RbInPdO3 (Imm2)

This crystal was modelled from RbLuPdO3 (Imm2; itself made from Sr2CuO3 by substitution) by replacing Lu by Dy, then replacing Dy by In.

How was it computed?
The geometry is from PBEsol (VASP, 520 eV cutoff) under symmetry constraints. Values from the machine-learned potential MACE-MPA-0 follow a separate relaxation.

Computing times, on virtual CPUs of a shared server
Method | k-points | One run
PBEsol (VASP) | 10×10×10 | 65 s on 8 CPUs
MACE-MPA-0 | n/a | under 1 s on 1 CPU
One run is the wall time to compute the 6-atom cell from scratch, at fixed geometry with those k-points, plus any analysis of its bands, orbitals and charges, which differs between methods.

A machine-learned potential finds that this structure, once disturbed, distorts and gains at least 108 meV per atom. The density of states is a broadened average over interpolated bands, and can be 20% or more from the value at the Fermi level itself. The orbitals' densities at the program's own Fermi level add up to more than the PBEsol density of states. Two such values in three are over 10% too low, and some by half.

Where are the atoms?
The crystal is orthorhombic (Imm2). Its primitive cell in JSON:
{"lattice_angstrom": [[-3.3626, 0.0, 0.0], [0.0, 4.0914, 0.0], [1.6813, -2.0457, -6.1759]], "species": ["O", "O", "O", "Rb", "Pd", "In"], "fractional": [[0.0314, 0.0314, 0.0629], [0.8192, 0.3192, 0.6385], [0.1491, 0.6491, 0.2982], [0.3529, 0.8529, 0.7059], [0.9927, 0.4927, 0.9854], [0.6546, 0.1546, 0.3091]]}

What is known of its stability?
At 0 K, MACE-MPA-0 finds it unstable, with imaginary vibration at the zone centre (down to 250i cm⁻¹).

What does the calculation predict?
Property | PBEsol | MACE-MPA-0
Formation energy (eV/atom) | −0.894 | −0.950
Volume per atom (Å³) | 14.16 | 14.91
Density of states at E_F (states/eV per atom) | 0.21 | n/a

It has no band gap in PBEsol, and the states at the Fermi level are mainly O p and Pd d.